Relaxed structures: MgSc4AgZn2

In MgSc4AgZn2, a fraction x of the Mg atoms was replaced by Li. Every composition used one cell of 16 atoms with 2 of these sites, and the atoms and the lattice relaxed.

MgSc4AgZn2 (C2/m), relaxed in r2SCAN (VASP):
{"group": "C2/m", "cell": {"a": 8.367, "b": 4.824, "c": 8.382, "beta": 109.53}, "sites": [["Ag", "2d", 0, 0.5, 0.5], ["Mg", "2a", 0, 0, 0], ["Sc", "4i", 0.1205, 0.5, 0.8614], ["Sc", "4i", 0.1283, 0, 0.3848], ["Zn", "4i", 0.2432, 0.5, 0.2298]]}

MgSc4AgZn2 (C2/m), relaxed in PBEsol (VASP):
{"group": "C2/m", "cell": {"a": 8.279, "b": 4.779, "c": 8.297, "beta": 109.42}, "sites": [["Ag", "2d", 0, 0.5, 0.5], ["Mg", "2a", 0, 0, 0], ["Sc", "4i", 0.1207, 0.5, 0.862], ["Sc", "4i", 0.128, 0, 0.3839], ["Zn", "4i", 0.2434, 0.5, 0.2302]]}

LiMgSc8Ag2Zn4 (P2/m), relaxed in PBEsol (VASP):
{"group": "P2/m", "cell": {"a": 8.244, "b": 4.752, "c": 8.261, "beta": 109.5}, "sites": [["Ag", "1f", 0, 0.5, 0.5], ["Ag", "1g", 0.5, 0, 0.5], ["Li", "1a", 0, 0, 0], ["Mg", "1e", 0.5, 0.5, 0], ["Sc", "2m", 0.1239, 0, 0.3768], ["Sc", "2m", 0.3707, 0, 0.1331], ["Sc", "2n", 0.1167, 0.5, 0.8686], ["Sc", "2n", 0.3709, 0.5, 0.6172], ["Zn", "2m", 0.2581, 0, 0.7683], ["Zn", "2n", 0.2465, 0.5, 0.2348]]}

LiSc4AgZn2 (C2/m), relaxed in r2SCAN (VASP):
{"group": "C2/m", "cell": {"a": 8.28, "b": 4.783, "c": 8.3, "beta": 109.37}, "sites": [["Ag", "2d", 0, 0.5, 0.5], ["Li", "2a", 0, 0, 0], ["Sc", "4i", 0.1238, 0.5, 0.8717], ["Sc", "4i", 0.1256, 0, 0.3766], ["Zn", "4i", 0.2458, 0.5, 0.2363]]}

LiSc4AgZn2 (C2/m), relaxed in PBEsol (VASP):
{"group": "C2/m", "cell": {"a": 8.192, "b": 4.732, "c": 8.212, "beta": 109.38}, "sites": [["Ag", "2d", 0, 0.5, 0.5], ["Li", "2a", 0, 0, 0], ["Sc", "4i", 0.1242, 0.5, 0.8727], ["Sc", "4i", 0.1252, 0, 0.3757], ["Zn", "4i", 0.2455, 0.5, 0.2367]]}
